CuCd2ScTe4 (Ama2)

CuCd2ScTe4 was built from CuCd2GaTe4 (I-42m) by replacing Ga by Sc, then rearranging the Sc and Cd atoms into a pattern of space group Ama2.

How was it computed?
The geometry is from HSE06 (VASP, 500 eV cutoff) under symmetry constraints. Values from r2SCAN (VASP) and the machine-learned potential PET-OMAD-S follow a separate relaxation.

Computing times, on virtual CPUs of a shared Intel Xeon server
Method | k-points | One run
HSE06 (VASP) | 2×2×2 | 7.9 min on 16 CPUs
r2SCAN (VASP) | 4×4×3 | 3.5 min on 16 CPUs
MGGAC (VASP) | 4×4×3 | 7.3 min on 6 CPUs
B3PW91 (VASP) | 2×2×2 | 6.2 min on 16 CPUs
PET-OMAD-S | n/a | under 1 s on 1 CPU
One run is the wall time to compute the 16-atom cell from scratch, at fixed geometry with those k-points, plus any analysis of its bands, orbitals and charges, which differs between methods. Semilocal runs correct the energies, forces and stresses of HSE06 (VASP) for a coarse k-mesh, and a single run's time leaves them out.

Spin-orbit coupling is left out of the properties listed below, though the crystal holds Te. The HSE06 k-mesh is coarse, which can put its gap about 0.05 eV off.

Where are the atoms?
data_CuCd2ScTe4
_symmetry_space_group_name_H-M 'Ama2'
_symmetry_Int_Tables_number 40
_cell_length_a 9.125
_cell_length_b 9.03
_cell_length_c 12.838
_cell_angle_alpha 90
_cell_angle_beta 90
_cell_angle_gamma 90
loop_
_atom_site_label
_atom_site_fract_x
_atom_site_fract_y
_atom_site_fract_z
Cu1 0.75 0.2447 0.2497
Cd1 0.25 0.2368 0.2489
Sc1 0 0 0.0014
Cd2 0 0 0.4967
Te1 0.5149 0.2476 0.1311
Te2 0.25 0.0117 0.8697
Te3 0.75 0.0177 0.3715

What is known of its stability?
At 0 K, PET-OMAD-S finds no imaginary vibration at the zone centre. In HSE06 another ordering, of space group C2, lies 10 meV/atom lower.

What does the calculation predict?
Band gap (eV): HSE06 gives 1.78, r2SCAN gives 1.12
Formation energy (eV/atom): HSE06 gives −0.695, r2SCAN gives −0.651, PET-OMAD-S gives −0.458
Volume per atom (Å³): HSE06 gives 33.06, r2SCAN gives 32.82, PET-OMAD-S gives 31.80
Bulk modulus (GPa): PET-OMAD-S gives 45
Harmonic-mean electron mass (m_e): r2SCAN gives 0.983

In HSE06 the gap is indirect; the valence edge is mainly Te p.